Relaxed structures: Cs2SnHgBr6

In Cs2SnHgBr6, every Br atom was replaced by Cl or I. Each began in the structure of Cs2SnHgBr6, and the atoms and the lattice relaxed within its symmetry.

Cs2SnHgBr6 (R-3), relaxed in PBEsol (our DFT code):
{"group": "R-3", "cell": {"a": 8.0, "c": 19.332}, "sites": [["Br", "18f", 0.0042, 0.5365, 0.7491], ["Cs", "6c", 0, 0, 0.2495], ["Hg", "3a", 0, 0, 0], ["Sn", "3b", 0, 0, 0.5]]}

Cs2SnHgBr6 (R-3), relaxed in HSEsol (our DFT code):
{"group": "R-3", "cell": {"a": 7.979, "c": 19.398}, "sites": [["Br", "18f", 0.0056, 0.5292, 0.7487], ["Cs", "6c", 0, 0, 0.2497], ["Hg", "3a", 0, 0, 0], ["Sn", "3b", 0, 0, 0.5]]}

Cs2SnHgBr6 (R-3), relaxed in LDA (CP2K):
{"group": "R-3", "cell": {"a": 7.948, "c": 18.829}, "sites": [["Br", "18f", 0.0058, 0.5498, 0.749], ["Cs", "6c", 0, 0, 0.2491], ["Hg", "3a", 0, 0, 0], ["Sn", "3b", 0, 0, 0.5]]}

Cs2SnHgCl6 (R-3), unstable to distortion according to a learned potential, relaxed in r2SCAN (our DFT code):
{"group": "R-3", "cell": {"a": 7.693, "c": 18.783}, "sites": [["Cl", "18f", 0.0047, 0.5177, 0.7488], ["Cs", "6c", 0, 0, 0.2499], ["Hg", "3a", 0, 0, 0], ["Sn", "3b", 0, 0, 0.5]]}

Cs2SnHgCl6 (R-3), unstable to distortion according to a learned potential, relaxed in HSEsol (our DFT code):
{"group": "R-3", "cell": {"a": 7.612, "c": 18.549}, "sites": [["Cl", "18f", 0.0062, 0.5241, 0.7486], ["Cs", "6c", 0, 0, 0.2497], ["Hg", "3a", 0, 0, 0], ["Sn", "3b", 0, 0, 0.5]]}

Cs2SnHgI6 (R-3), unstable to distortion according to a learned potential, relaxed in r2SCAN (our DFT code):
{"group": "R-3", "cell": {"a": 8.637, "c": 21.028}, "sites": [["Cs", "6c", 0, 0, 0.2499], ["Hg", "3a", 0, 0, 0], ["I", "18f", 0.0013, 0.5266, 0.7496], ["Sn", "3b", 0, 0, 0.5]]}

Cs2SnHgI6 (R-3), unstable to distortion according to a learned potential, relaxed in HSEsol (our DFT code):
{"group": "R-3", "cell": {"a": 8.479, "c": 20.718}, "sites": [["Cs", "6c", 0, 0, 0.2497], ["Hg", "3a", 0, 0, 0], ["I", "18f", 0.0018, 0.5213, 0.75], ["Sn", "3b", 0, 0, 0.5]]}

Cs2SnHgI6 (R-3), unstable to distortion according to a learned potential, relaxed in LDA (CP2K):
{"group": "R-3", "cell": {"a": 8.461, "c": 20.228}, "sites": [["Cs", "6c", 0, 0, 0.2493], ["Hg", "3a", 0, 0, 0], ["I", "18f", 0.0027, 0.5462, 0.7492], ["Sn", "3b", 0, 0, 0.5]]}

Cs2SnHgCl6 (R-3), held on the lattice of Cs2SnHgBr6, relaxed in PBEsol (our DFT code):
{"group": "R-3", "cell": {"a": 8.0, "c": 19.332}, "sites": [["Cl", "18f", 0.0064, 0.503, 0.7493], ["Cs", "6c", 0, 0, 0.2463], ["Hg", "3a", 0, 0, 0], ["Sn", "3b", 0, 0, 0.5]]}
